Relaxed structures from a DFT study of Be on Ga's site in ZnInGaO4 (R3m)

They can include metastable forms and reference structures, such as a clean host or a free molecule. Learned potentials proposed many of the starting structures, and made any amorphous part.

A periodic cell (BeGa8In9O36Zn9, charge -1), relaxed in r2SCAN:
63
Lattice="-4.966 -8.6013 0 4.966 -8.6013 0 -1.6553 -4.7785 8.5883" pbc="T T T"
Zn -1.642 -14.328 0.02
Zn 1.638 -14.322 0.03
Zn -0.006 -11.478 0.02
Zn 3.276 -11.476 0.032
Zn 1.645 -8.635 0.018
Zn -0.034 -5.729 0.022
Zn -0.005 -17.208 0.055
O 1.657 -6.702 0.546
O -0.002 -15.285 0.59
O -1.676 -12.412 0.578
O -3.297 -9.58 0.562
O -0.031 -9.564 0.577
O 3.297 -9.574 0.589
O -1.693 -6.72 0.567
O -0.011 -3.794 0.568
O 0.203 -11.596 2.443
O -0.014 -5.738 2.438
O -0.01 -17.208 2.46
O -1.651 -14.336 2.543
O 1.646 -14.116 2.477
Ga -1.578 -12.413 2.527
O 3.104 -11.586 2.483
Ga 0.02 -9.645 2.526
O 1.649 -8.621 2.538
Ga 1.644 -6.694 2.512
Ga -1.709 -6.636 2.518
Ga -0.083 -3.822 2.519
Ga 0.042 -15.251 2.564
O -3.312 -11.48 2.561
Ga -3.325 -9.56 2.564
Ga 3.288 -9.629 2.563
O -1.657 -8.611 2.561
Be 1.638 -12.42 2.922
O -3.357 -15.277 4.446
O -5.009 -12.454 4.447
O -1.663 -6.656 4.447
O -1.621 -18.18 4.507
O 0.029 -15.329 4.507
O -1.613 -12.4 4.474
O 1.63 -12.421 4.539
O -0.009 -9.624 4.472
O -3.363 -9.539 4.526
In -1.663 -14.346 5.488
In -3.323 -11.478 5.494
In -1.663 -8.602 5.493
In 1.648 -8.607 5.491
In 1.655 -14.331 5.562
In -0.004 -11.475 5.637
In 3.297 -11.486 5.56
In -0.018 -5.738 5.567
In -0.003 -17.212 5.874
O -1.78 -16.186 6.578
O -3.308 -13.38 6.581
O -0.031 -13.402 6.637
O -4.968 -10.658 6.601
O -1.678 -10.51 6.631
O 1.651 -10.491 6.639
O -0.01 -7.666 6.582
O -3.196 -7.587 6.602
O -1.658 -4.786 6.653
O -0.02 -17.203 8.398
Zn -3.324 -13.392 8.559
Zn -0.012 -7.653 8.559

A periodic cell (BeGa8In9O36Zn9, charge +1), relaxed in r2SCAN:
63
Lattice="-4.966 -8.6013 0 4.966 -8.6013 0 -1.6553 -4.7785 8.5883" pbc="T T T"
Zn -1.667 -14.328 0.019
Zn 1.65 -8.612 0.018
Zn -4.907 -8.532 0.007
Zn 0.055 -11.474 0.089
Zn -3.261 -5.671 0.091
O 0.031 -15.234 0.546
O 1.644 -6.694 0.545
O -1.61 -12.418 0.556
O -3.297 -9.555 0.551
O -0.009 -9.579 0.568
O 3.372 -9.536 0.582
O -1.654 -6.675 0.58
O 0.064 -3.796 0.583
O 2.144 -12.147 0.731
O 2.716 -11.825 2.124
O 0.005 -17.177 2.508
Ga 0.008 -15.246 2.528
O -1.675 -14.347 2.488
O 1.589 -14.188 2.499
Ga -1.613 -12.44 2.547
O 0.097 -11.61 2.48
O -3.282 -11.484 2.519
Ga -3.305 -9.562 2.513
Ga 0.008 -9.647 2.532
Ga 3.273 -9.502 2.487
O -1.646 -8.604 2.534
O 1.628 -8.604 2.482
Ga 1.648 -6.704 2.525
Ga -1.71 -6.645 2.527
O 0.005 -5.76 2.523
Ga 0.045 -3.889 2.488
Be 1.441 -12.541 2.948
O 3.298 -9.685 4.38
O -0.117 -3.754 4.386
O -3.304 -15.322 4.495
O -0.033 -15.298 4.481
O -1.664 -12.442 4.502
O 1.631 -12.423 4.519
O -3.337 -9.582 4.465
O 0.014 -9.611 4.466
O -1.679 -6.666 4.452
In -0.017 -17.223 5.497
In 1.634 -14.326 5.524
In -3.34 -11.464 5.539
In -1.648 -8.618 5.458
In -0.022 -5.736 5.52
In -1.671 -14.356 5.592
In -0.024 -11.487 5.599
In 3.283 -11.478 5.639
In 1.654 -8.624 5.563
O -3.293 -7.646 6.517
O -3.362 -13.364 6.593
O -0.016 -13.408 6.643
O -1.684 -10.495 6.606
O 1.639 -10.502 6.63
O -0.025 -7.656 6.586
O -1.656 -4.794 6.624
O -1.622 -16.313 6.665
O -4.981 -10.467 6.675
Zn -2.985 -7.476 8.365
Zn -4.878 -16.23 8.555
Zn -3.302 -13.366 8.585
Zn -1.651 -10.512 8.563

A periodic cell (BeGa8In9O36Zn9, atomic moments summing to 0.9 μB), relaxed in r2SCAN:
63
Lattice="-4.966 -8.6013 0 4.966 -8.6013 0 -1.6553 -4.7785 8.5883" pbc="T T T"
Zn -1.65 -14.329 0.028
Zn -4.959 -8.605 0.035
Zn -1.651 -8.602 0.001
Zn 1.651 -8.612 0.025
Zn -0.007 -5.734 0.018
O 1.652 -12.42 0.197
O -3.298 -9.569 0.548
O 0.023 -15.284 0.56
O -1.642 -12.404 0.564
O -0.012 -9.583 0.563
O 3.315 -9.578 0.561
O -1.677 -6.694 0.565
O 1.655 -6.694 0.554
O -0.006 -3.808 0.562
O -0.007 -17.2 2.492
Ga 0.05 -15.228 2.523
O -1.646 -14.331 2.499
O 1.658 -14.103 2.482
Ga -1.574 -12.412 2.528
O 0.203 -11.591 2.48
O 3.102 -11.597 2.461
O -3.308 -11.488 2.518
Ga -3.305 -9.563 2.518
Ga 0.028 -9.639 2.529
Ga 3.279 -9.635 2.521
O -1.639 -8.598 2.513
O 1.654 -8.615 2.504
Ga 1.655 -6.692 2.521
Ga -1.702 -6.631 2.531
O -0.007 -5.732 2.493
Ga -0.075 -3.816 2.526
Be 1.64 -12.428 2.933
O -1.654 -18.201 4.464
O -3.313 -15.292 4.471
O 0.027 -15.276 4.466
O -4.999 -12.409 4.474
O -1.623 -12.405 4.475
O -3.307 -9.562 4.472
O -0.004 -9.601 4.475
O -1.679 -6.674 4.475
O 1.651 -12.42 4.555
In 0.002 -17.204 5.5
In -1.653 -14.329 5.523
In -3.306 -11.47 5.52
In -1.652 -8.607 5.523
In 1.65 -8.611 5.518
In 1.654 -14.323 5.578
In 0.003 -11.474 5.609
In 3.298 -11.476 5.588
In -0.004 -5.733 5.551
O -1.653 -16.252 6.577
O -3.308 -13.373 6.6
O -0.023 -13.399 6.642
O -4.961 -10.507 6.602
O -1.671 -10.506 6.63
O 1.657 -10.486 6.643
O -0.003 -7.655 6.599
O -3.31 -7.65 6.591
O -1.644 -4.786 6.644
Zn -1.683 -16.232 8.557
Zn -4.956 -10.538 8.576
Zn 0.003 -7.653 8.583
Zn -3.278 -7.635 8.568

A periodic cell (BeGa8In9O36Zn9, charge +1), relaxed in r2SCAN:
63
Lattice="-4.966 -8.6013 0 4.966 -8.6013 0 -1.6553 -4.7785 8.5883" pbc="T T T"
Zn 0.001 -17.204 0.052
Zn 1.62 -14.264 0.11
Zn 3.233 -11.473 0.105
O -1.716 -12.389 0.545
O -3.285 -9.572 0.527
O -0.063 -9.521 0.544
O 1.656 -6.694 0.522
O -1.679 -6.646 0.54
O -0.048 -3.825 0.539
O -0.001 -15.267 0.564
O 3.288 -9.569 0.564
O 1.128 -12.112 0.745
O 0.56 -11.783 2.138
O 1.727 -14.163 2.448
Ga -1.664 -12.478 2.448
O 3.196 -11.62 2.445
Ga 0.043 -9.527 2.447
O 0.011 -17.207 2.461
Ga 0.08 -15.245 2.519
O -1.637 -14.361 2.509
O -3.327 -11.483 2.504
Ga -3.297 -9.563 2.509
Ga 3.313 -9.648 2.518
O -1.648 -8.579 2.506
O 1.687 -8.605 2.513
Ga 1.654 -6.69 2.481
Ga -1.669 -6.65 2.53
O 0.002 -5.736 2.496
Ga -0.04 -3.834 2.529
Be 1.872 -12.537 2.947
O -1.529 -12.355 4.345
O 0.002 -9.703 4.346
O -1.616 -18.231 4.446
O -3.324 -15.281 4.424
O 0.079 -15.291 4.447
O -4.967 -12.4 4.496
O 1.701 -12.445 4.525
O -3.308 -9.559 4.475
O -1.674 -6.701 4.497
In -1.634 -14.315 5.395
In 1.649 -8.628 5.389
In 0.005 -17.205 5.52
In -3.296 -11.454 5.525
In -1.659 -8.622 5.525
In 0.01 -5.739 5.534
In 1.675 -14.354 5.622
In 0.045 -11.495 5.592
In 3.339 -11.475 5.629
O -1.69 -16.226 6.458
O -3.257 -13.368 6.546
O 0.02 -7.698 6.546
O -0.032 -13.408 6.598
O -1.632 -10.526 6.579
O 1.664 -10.467 6.601
O -4.953 -10.449 6.702
O -3.357 -7.686 6.698
O -1.628 -4.794 6.659
Zn -1.996 -16.056 8.306
Zn -3.363 -13.298 8.527
Zn -0.096 -7.641 8.527
Zn -0.009 -13.394 8.563
Zn -1.666 -10.508 8.557
Zn 1.659 -10.504 8.566

A periodic cell (BeGa8In9O36Zn9, charge +1), relaxed in r2SCAN:
63
Lattice="-4.966 -8.6013 0 4.966 -8.6013 0 -1.6553 -4.7785 8.5883" pbc="T T T"
O -0.108 -15.326 0.524
O -1.747 -12.498 0.511
O -3.33 -9.566 0.53
O -0.023 -9.578 0.549
O -1.687 -6.69 0.546
O 1.585 -6.721 0.543
O 3.313 -9.535 0.558
O 0.022 -3.837 0.563
O 2.491 -11.968 1.687
O 0.051 -11.65 2.335
O 1.525 -14.218 2.354
O 0.023 -17.166 2.494
Ga -0.045 -15.264 2.519
O -1.721 -14.375 2.503
Ga -1.65 -12.477 2.512
O -3.261 -11.462 2.498
Ga 0 -9.663 2.506
Ga -3.306 -9.552 2.515
Ga 3.32 -9.448 2.514
O -1.657 -8.599 2.487
O 1.622 -8.63 2.487
Ga 1.594 -6.725 2.516
Ga -1.748 -6.632 2.509
O -0.041 -5.748 2.518
Ga 0.103 -3.865 2.519
O 3.482 -11.37 2.612
Be 1.383 -12.587 2.772
O 1.606 -12.456 4.371
O -0.028 -9.638 4.428
O -1.746 -6.686 4.444
O -1.658 -18.135 4.465
O -3.338 -15.327 4.479
O -0.021 -15.298 4.479
O -4.949 -12.423 4.471
O -1.658 -12.446 4.466
O -3.347 -9.569 4.476
In -0.019 -17.209 5.543
In -1.686 -14.353 5.534
In 1.615 -14.33 5.541
In -3.318 -11.478 5.547
In -0.021 -11.505 5.538
In 3.271 -11.485 5.455
In -1.682 -8.623 5.484
In 1.62 -8.633 5.521
In -0.032 -5.747 5.513
O -3.337 -13.396 6.609
O -0.028 -13.401 6.611
O -5.008 -10.506 6.642
O -1.678 -10.513 6.592
O 1.635 -10.544 6.558
O -3.346 -7.665 6.641
O -0.048 -7.666 6.563
O -1.683 -4.773 6.567
O -1.67 -16.28 6.657
Zn -5.043 -10.799 8.547
Zn 1.563 -10.567 8.525
Zn -3.191 -7.58 8.544
Zn -0.034 -7.641 8.534
Zn -1.665 -4.799 8.537
Zn -1.936 -16.167 8.566
Zn -3.325 -13.386 8.58
Zn -0.019 -13.4 8.576
Zn -1.687 -10.512 8.553

A periodic cell (BeGa8In9O36Zn9, charge -1), relaxed in r2SCAN:
63
Lattice="-4.966 -8.6013 0 4.966 -8.6013 0 -1.6553 -4.7785 8.5883" pbc="T T T"
Zn -4.964 -8.601 0
Zn -0.009 -5.724 0
O 1.66 -12.423 0.326
O 0.022 -15.288 0.544
O -1.647 -12.401 0.544
O -3.299 -9.559 0.529
O -0.01 -9.571 0.543
O 3.321 -9.575 0.547
O -1.675 -6.695 0.535
O 1.665 -6.693 0.531
O -0.005 -3.796 0.537
O 0.001 -17.198 2.475
Ga 0.056 -15.237 2.509
O -1.641 -14.327 2.488
O 1.665 -14.155 2.506
Ga -1.576 -12.405 2.507
O 0.161 -11.555 2.494
O 3.158 -11.561 2.51
O -3.305 -11.476 2.493
Ga -3.306 -9.555 2.507
Ga 0.027 -9.627 2.507
Ga 3.294 -9.625 2.509
O -1.641 -8.597 2.494
O 1.66 -8.61 2.49
Ga 1.661 -6.687 2.502
Ga -1.696 -6.632 2.5
O 0 -5.728 2.451
Ga -0.068 -3.807 2.502
Be 1.666 -12.42 2.776
O -3.319 -15.281 4.448
O -4.967 -12.432 4.448
O -1.644 -6.678 4.447
O -1.642 -18.165 4.458
O 0.016 -15.294 4.455
O -1.636 -12.409 4.461
O 1.653 -12.418 4.489
O -3.309 -9.554 4.463
O 0.001 -9.575 4.462
In -1.648 -14.333 5.511
In 1.661 -14.32 5.512
In -3.308 -11.466 5.513
In 0.017 -11.473 5.549
In 3.304 -11.475 5.515
In -1.652 -8.596 5.513
In 1.66 -8.6 5.513
In 0.001 -5.73 5.536
In 0.005 -17.198 5.571
O -1.68 -16.227 6.563
O -3.303 -13.374 6.584
O -0.009 -13.387 6.61
O -4.967 -10.542 6.563
O -1.653 -10.508 6.604
O 1.661 -10.493 6.612
O -3.281 -7.621 6.562
O 0.003 -7.646 6.586
O -1.647 -4.779 6.608
Zn -3.29 -19.099 8.587
Zn 0.001 -19.066 8.567
Zn -1.61 -16.27 8.576
Zn 1.617 -16.268 8.564
Zn -3.303 -13.378 8.567
Zn 0.001 -13.401 8.585
Zn 0.004 -7.648 8.569

A periodic cell (BeGa8In9O36Zn9, charge -1), relaxed in r2SCAN:
63
Lattice="-4.966 -8.6013 0 4.966 -8.6013 0 -1.6553 -4.7785 8.5883" pbc="T T T"
Zn -1.651 -14.331 0.015
Zn 1.635 -14.305 0.004
Zn 0.016 -11.494 0.005
Zn 3.251 -11.496 0.007
Zn 1.639 -8.63 0.013
Zn 4.948 -8.611 0.024
Zn -0.036 -5.735 0.013
O 1.632 -12.435 0.278
O -3.317 -9.576 0.547
O 1.644 -6.699 0.545
O 0 -15.298 0.564
O -1.669 -12.413 0.564
O -0.031 -9.576 0.562
O 3.299 -9.581 0.565
O -1.696 -6.711 0.555
O -0.024 -3.809 0.557
O -0.019 -17.212 2.48
Ga 0.036 -15.248 2.529
O -1.661 -14.339 2.512
O 1.645 -14.161 2.522
Ga -1.59 -12.416 2.522
O 0.151 -11.569 2.509
O 3.129 -11.577 2.516
O -3.323 -11.49 2.522
Ga -3.327 -9.57 2.527
Ga 0.009 -9.639 2.523
Ga 3.273 -9.638 2.529
O -1.662 -8.61 2.523
O 1.64 -8.62 2.51
Ga 1.64 -6.698 2.514
Ga -1.717 -6.645 2.518
O -0.022 -5.742 2.471
Ga -0.089 -3.824 2.517
Be 1.644 -12.427 2.833
O -1.654 -18.178 4.477
O -3.342 -15.291 4.46
O 0 -15.311 4.477
O -4.996 -12.443 4.462
O -1.651 -12.417 4.476
O 1.635 -12.428 4.514
O -3.336 -9.56 4.484
O -0.018 -9.587 4.479
O -1.668 -6.686 4.465
In -1.669 -14.342 5.52
In 1.641 -14.332 5.538
In -3.33 -11.478 5.52
In 3.285 -11.487 5.542
In -1.674 -8.607 5.526
In 1.642 -8.61 5.522
In -0.014 -17.21 5.621
In -0.005 -11.482 5.574
In -0.022 -5.74 5.553
O -1.709 -16.23 6.578
O -3.324 -13.385 6.598
O -0.031 -13.397 6.628
O -4.985 -10.565 6.584
O -1.677 -10.518 6.621
O 1.641 -10.501 6.63
O -0.016 -7.659 6.601
O -3.292 -7.628 6.589
O -1.667 -4.791 6.63
Zn -3.325 -13.392 8.579
Zn -0.018 -7.663 8.582

A periodic cell (BeGa24In25O100Zn25, charge -1), relaxed in r2SCAN:
175
Lattice="-8.2766 -4.7785 8.5883 0 9.557 8.5883 -8.2766 4.7785 -8.5883" pbc="T T T"
Zn -8.274 4.777 -8.563
O -8.273 4.776 -6.135
Ga -9.923 3.818 -6.035
Ga -6.622 3.823 -6.036
Ga -8.268 6.685 -6.035
O -9.897 3.835 -4.093
O -6.649 3.838 -4.089
O -8.27 6.652 -4.093
In -9.925 1.895 -3.085
In -6.621 1.897 -3.087
In -11.589 4.783 -3.089
In -4.954 4.784 -3.087
In -9.937 7.644 -3.09
In -6.605 7.647 -3.085
In -13.241 1.908 -3.031
In -3.308 1.909 -3.025
In -8.273 10.512 -3.031
In -8.271 4.774 -2.73
O -8.272 2.721 -2.022
O -11.582 2.865 -1.995
O -4.965 2.866 -1.988
O -10.049 5.802 -2.022
O -6.493 5.802 -2.022
O -8.273 8.597 -1.995
O -8.27 4.775 -0.222
Zn -14.89 2.868 -0.001
Zn -11.555 2.877 -0.024
Zn -8.27 2.881 -0.007
Zn -4.986 2.878 -0.007
Zn -13.218 5.729 -0.025
Zn -9.909 5.72 -0.004
Zn -6.63 5.722 -0.009
Zn -11.571 8.581 -0.025
Zn -8.27 8.568 -0.024
Zn -9.929 11.461 -0.001
O -13.221 1.919 0.543
O -3.314 1.913 0.545
O -8.272 10.49 0.543
O -9.91 1.911 0.55
O -6.636 1.903 0.551
O -11.571 4.787 0.551
O -4.968 4.795 0.551
O -9.932 7.626 0.551
O -6.611 7.626 0.551
O -8.271 3.1 2.447
O -9.714 5.608 2.445
O -6.823 5.612 2.449
Ga -11.565 -0.94 2.519
Ga -8.272 -0.937 2.527
Ga -4.98 -0.945 2.521
O -13.234 0.002 2.513
O -9.912 0.044 2.511
O -6.631 0.042 2.516
O -3.311 -0.001 2.513
Ga -13.206 1.926 2.506
Ga -3.331 1.923 2.507
Ga -9.86 1.998 2.514
Ga -6.681 1.995 2.515
O -14.881 2.871 2.511
O -11.549 2.883 2.494
O -4.99 2.881 2.471
O -1.655 2.868 2.513
Ga -14.866 4.787 2.519
Ga -11.471 4.788 2.514
Ga -5.069 4.788 2.515
Ga -1.672 4.785 2.521
O -13.186 5.722 2.515
O -3.352 5.721 2.516
Ga -9.882 7.539 2.514
Ga -6.661 7.54 2.514
Ga -13.219 7.632 2.525
Ga -3.325 7.632 2.527
O -11.549 8.558 2.515
O -8.272 8.56 2.493
O -4.995 8.561 2.511
Ga -11.579 10.48 2.518
Ga -8.271 10.474 2.505
Ga -4.969 10.486 2.519
O -9.927 11.452 2.51
O -6.619 11.459 2.512
Be -8.276 4.781 2.914
O -13.192 1.939 4.438
O -3.355 1.936 4.438
O -8.276 10.455 4.438
O -11.566 -0.965 4.467
O -8.274 -0.961 4.481
O -4.979 -0.963 4.468
O -9.886 1.931 4.468
O -6.652 1.937 4.465
O -14.889 4.794 4.467
O -11.537 4.801 4.466
O -8.274 4.776 4.532
O -5.004 4.791 4.465
O -1.656 4.793 4.468
O -13.243 7.645 4.48
O -9.927 7.59 4.466
O -6.616 7.595 4.468
O -3.305 7.646 4.481
O -11.596 10.496 4.467
O -4.949 10.498 4.467
In -9.923 0.006 5.54
In -6.623 0.008 5.537
In -11.568 2.871 5.532
In -4.972 2.87 5.542
In -13.226 5.733 5.537
In -3.32 5.73 5.537
In -11.579 8.586 5.537
In -8.271 8.582 5.532
In -4.968 8.59 5.54
In -8.271 -2.871 5.564
In -8.273 2.876 5.582
In -9.916 5.724 5.596
In -6.628 5.726 5.583
In -14.895 8.6 5.563
In -1.65 8.597 5.564
O -9.926 -1.911 6.614
O -6.617 -1.907 6.615
O -8.272 0.949 6.621
O -11.565 0.956 6.591
O -4.976 0.954 6.593
O -13.224 3.836 6.592
O -9.938 3.811 6.639
O -6.606 3.813 6.636
O -3.315 3.832 6.593
O -14.891 6.686 6.612
O -11.587 6.689 6.624
O -8.27 6.7 6.639
O -4.958 6.689 6.621
O -1.658 6.684 6.615
O -9.935 9.534 6.593
O -6.611 9.537 6.591
O -13.236 9.552 6.612
O -3.309 9.551 6.614
Zn -9.926 -1.912 8.587
Zn -8.271 0.95 8.59
Zn -11.595 0.954 8.563
Zn -13.246 3.809 8.567
Zn -9.934 3.814 8.603
Zn -6.609 3.815 8.6
Zn -14.895 6.685 8.583
Zn -11.588 6.69 8.594
Zn -8.271 6.695 8.603
Zn -4.958 6.687 8.59
Zn -13.238 9.556 8.584
Zn -9.922 9.566 8.567
Zn -6.624 9.563 8.563
Zn -3.308 9.551 8.587
O -9.937 0.005 9.145
O -6.602 0.007 9.143
O -11.59 2.861 9.146
O -4.953 2.859 9.143
O -13.241 5.719 9.144
O -3.308 5.713 9.143
O -14.882 8.592 9.15
O -11.574 8.607 9.144
O -8.273 8.606 9.145
O -4.973 8.603 9.145
O -8.27 -2.856 9.152
O -8.271 2.864 9.151
O -9.928 5.731 9.151
O -6.616 5.73 9.151
O -1.662 8.59 9.152
O -8.27 0.949 11.092
Ga -8.272 2.863 11.119
O -9.936 3.816 11.1
O -6.607 3.814 11.098
Ga -9.931 5.734 11.12
Ga -6.616 5.732 11.119
O -11.588 6.69 11.088
O -8.273 6.696 11.1
O -4.957 6.687 11.092
O -8.274 2.868 13.07
O -9.928 5.731 13.073
O -6.621 5.731 13.07
O -8.273 4.776 15.217

A periodic cell (BeGa24In25O100Zn25, charge +1), relaxed in r2SCAN:
175
Lattice="-8.2766 -4.7785 8.5883 0 9.557 8.5883 -8.2766 4.7785 -8.5883" pbc="T T T"
Ga -9.936 3.821 -6.057
Ga -6.632 3.821 -6.053
O -8.283 4.775 -6.057
Ga -8.284 6.682 -6.052
O -9.933 3.825 -4.092
O -6.638 3.825 -4.084
O -8.285 6.678 -4.083
In -13.257 1.905 -3.06
In -9.949 1.906 -3.047
In -6.619 1.914 -3.031
In -3.305 1.92 -3.039
In -11.601 4.77 -3.044
In -8.287 4.774 -3.023
In -4.965 4.774 -3.035
In -9.93 7.649 -3.026
In -6.627 7.651 -3.032
In -8.267 10.516 -3.038
O -11.607 2.858 -2
O -4.968 2.874 -1.97
O -8.273 8.6 -1.966
O -8.293 2.879 -1.921
O -9.927 5.714 -1.915
O -6.643 5.722 -1.926
Zn -8.323 2.549 -0.022
Zn -11.662 2.825 -0.04
Zn -4.941 2.873 -0.012
Zn -6.438 5.839 -0.028
Zn -10.23 5.853 -0.014
Zn -8.26 8.624 -0.005
O -10.022 1.856 0.519
O -11.684 4.729 0.519
O -13.291 1.884 0.557
O -6.609 1.921 0.554
O -3.306 1.908 0.563
O -4.893 4.782 0.568
O -9.922 7.657 0.554
O -6.582 7.705 0.566
O -8.278 10.525 0.563
O -7.423 5.257 1.691
O -8.394 2.99 2.347
O -9.879 5.571 2.339
Ga -11.589 -0.947 2.529
Ga -8.276 -0.942 2.518
Ga -4.982 -0.944 2.524
O -13.255 -0.01 2.529
O -9.936 0.011 2.494
O -6.637 0.047 2.49
O -3.313 -0.006 2.521
Ga -13.271 1.895 2.53
Ga -9.961 1.924 2.517
Ga -3.307 1.898 2.531
Ga -6.69 1.995 2.516
O -11.625 2.845 2.502
O -14.913 2.862 2.528
O -4.965 2.855 2.51
O -1.656 2.863 2.528
Ga -11.59 4.748 2.516
Ga -4.838 4.739 2.525
Ga -14.891 4.773 2.529
Ga -1.613 4.774 2.535
O -13.234 5.725 2.496
O -3.244 5.75 2.513
Ga -9.896 7.548 2.515
Ga -13.232 7.639 2.518
Ga -3.285 7.661 2.531
Ga -6.593 7.777 2.524
O -11.556 8.565 2.491
O -8.287 8.608 2.499
O -4.919 8.651 2.51
Ga -11.587 10.494 2.523
Ga -8.287 10.523 2.531
Ga -4.949 10.552 2.533
O -9.939 11.47 2.522
O -6.625 11.47 2.529
O -6.419 5.852 2.599
Be -8.533 4.631 2.775
O -6.671 1.956 4.443
O -8.293 4.772 4.374
O -9.918 7.584 4.44
O -11.586 -0.945 4.48
O -8.286 -0.948 4.467
O -4.987 -0.947 4.468
O -13.265 1.902 4.496
O -9.93 1.923 4.464
O -3.304 1.904 4.493
O -14.891 4.775 4.481
O -11.575 4.778 4.462
O -4.929 4.779 4.467
O -1.64 4.775 4.49
O -13.242 7.637 4.466
O -6.606 7.682 4.465
O -3.304 7.652 4.48
O -11.593 10.493 4.467
O -8.282 10.521 4.491
O -4.963 10.529 4.488
In -8.278 -2.861 5.546
In -9.932 0.009 5.544
In -6.639 0.01 5.521
In -11.589 2.868 5.541
In -8.291 2.891 5.547
In -4.973 2.876 5.538
In -13.237 5.733 5.541
In -9.92 5.714 5.547
In -6.626 5.735 5.479
In -14.895 8.6 5.545
In -11.59 8.584 5.52
In -8.274 8.593 5.541
In -1.647 8.608 5.548
In -3.297 5.741 5.562
In -4.956 8.613 5.562
O -9.931 -1.902 6.609
O -6.626 -1.903 6.6
O -11.587 0.965 6.612
O -8.276 0.971 6.599
O -4.989 0.968 6.587
O -13.235 3.823 6.61
O -9.931 3.826 6.613
O -6.629 3.847 6.583
O -3.31 3.817 6.62
O -14.89 6.689 6.609
O -11.576 6.686 6.597
O -8.262 6.675 6.584
O -4.976 6.687 6.594
O -1.647 6.695 6.614
O -9.936 9.533 6.586
O -13.24 9.552 6.599
O -6.628 9.565 6.62
O -3.303 9.565 6.614
Zn -9.93 -1.916 8.576
Zn -6.653 -1.926 8.567
Zn -11.519 0.975 8.578
Zn -8.274 0.96 8.568
Zn -5.047 0.956 8.558
Zn -9.911 3.836 8.588
Zn -6.621 3.833 8.561
Zn -13.193 3.872 8.577
Zn -3.33 3.851 8.588
Zn -14.901 6.696 8.575
Zn -11.583 6.691 8.566
Zn -8.268 6.687 8.562
Zn -4.969 6.689 8.566
Zn -1.655 6.698 8.581
Zn -13.272 9.538 8.566
Zn -9.973 9.488 8.558
Zn -6.606 9.531 8.589
Zn -3.304 9.556 8.581
Zn -0.006 9.554 8.576
O -9.903 -0.012 9.15
O -6.647 -0.022 9.147
O -11.57 2.878 9.148
O -8.264 2.867 9.139
O -4.969 2.86 9.128
O -9.926 5.747 9.138
O -6.619 5.736 9.137
O -3.312 5.744 9.145
O -13.24 5.766 9.148
O -11.62 8.591 9.147
O -8.284 8.605 9.127
O -4.96 8.598 9.146
O -8.292 -2.879 9.155
O -14.916 8.596 9.155
O -1.657 8.602 9.152
O -8.255 0.964 11.104
Ga -8.26 2.873 11.114
O -9.91 3.836 11.091
O -6.605 3.825 11.088
Ga -9.919 5.746 11.114
Ga -6.617 5.737 11.108
O -11.569 6.704 11.102
O -8.267 6.704 11.087
O -4.962 6.693 11.097
O -8.271 2.87 13.065
O -9.928 5.741 13.065
O -6.63 5.731 13.058
O -8.272 4.783 15.198
